Relaxed structures: Fe2NiB3

The amount of Mn in Fe2NiB3 was varied, by putting it in place of one Fe atom (site 1 of 2) in cells of 24 and 12 atoms. In each cell the atoms and the lattice relaxed.

Fe2NiB3 (Cmcm), spin-polarized, relaxed in PBEsol:
{"group": "Cmcm", "cell": {"a": 2.848, "b": 22.003, "c": 2.964}, "sites": [["B", "4c", 0, 0.1426, 0.25], ["B", "4c", 0, 0.1894, 0.75], ["B", "4c", 0, 0.4752, 0.25], ["Fe", "4c", 0, 0.2865, 0.75], ["Fe", "4c", 0, 0.3814, 0.25], ["Ni", "4c", 0, 0.0474, 0.25]]}

Fe2NiB3 (Cmcm), spin-polarized, relaxed in r2SCAN+rVV10 (doubtful):
{"group": "Cmcm", "cell": {"a": 2.896, "b": 22.283, "c": 2.942}, "sites": [["B", "4c", 0, 0.1413, 0.25], ["B", "4c", 0, 0.1866, 0.75], ["B", "4c", 0, 0.4762, 0.25], ["Fe", "4c", 0, 0.2844, 0.75], ["Fe", "4c", 0, 0.383, 0.25], ["Ni", "4c", 0, 0.0469, 0.25]]}

Mn substituting for Fe (site 1 of 2) in Fe2NiB3 (Cmcm), 12.5% Mn, spin-polarized, relaxed in PBEsol:
24
Lattice="-2.8621 0 -2.9568 2.8621 0 -2.9568 -1.431 -11.0136 0" pbc="T T T"
Ni -1.435 -9.967 -5.174
B -1.432 -7.88 -5.174
B -0.001 -4.17 -5.174
B -2.862 -10.465 -3.692
B 0 -10.465 -3.7
Fe -2.862 -8.401 -3.693
Fe 0 -8.401 -3.698
B -1.431 -6.849 -3.695
Fe -1.431 -4.716 -3.7
Fe 1.431 -4.716 -3.692
B 0 -3.14 -3.696
Ni 0 -1.032 -3.696
Ni -1.427 -9.966 -2.218
B -1.43 -7.876 -2.218
Fe -2.868 -6.308 -2.218
Fe 0.005 -6.308 -2.218
B 0.001 -4.171 -2.218
Mn -1.431 -2.624 -2.218
Fe 1.431 -2.609 -2.218
B -1.431 -0.539 -2.218
B 1.431 -0.541 -2.218
B -1.431 -6.849 -0.741
B 0 -3.14 -0.739
Ni 0 -1.032 -0.739

Mn substituting for Fe (site 1 of 2) in Fe2NiB3 (Cmcm), 12.5% Mn, spin-polarized, relaxed in r2SCAN+rVV10 (doubtful):
24
Lattice="-2.9038 -0.0004 -2.938 2.9038 0.0004 -2.938 -1.4533 -11.1741 0" pbc="T T T"
Ni -1.459 -10.116 -5.141
B -1.453 -8.011 -5.141
B -0.02 -4.189 -5.141
B -2.905 -10.631 -3.675
B -0.001 -10.631 -3.67
Fe -2.905 -8.555 -3.672
Fe -0.001 -8.555 -3.673
B -1.453 -7.003 -3.672
Fe -1.452 -4.826 -3.657
Fe 1.452 -4.826 -3.688
B 0 -3.174 -3.672
Ni 0 -1.045 -3.673
Ni -1.448 -10.116 -2.203
B -1.452 -8.014 -2.203
Fe -2.906 -6.365 -2.203
Fe 0 -6.365 -2.203
B 0.019 -4.189 -2.203
Mn -1.453 -2.612 -2.203
Fe 1.451 -2.629 -2.203
B -1.452 -0.489 -2.203
B 1.452 -0.528 -2.203
B -1.453 -7.003 -0.735
B 0 -3.174 -0.735
Ni 0 -1.045 -0.734
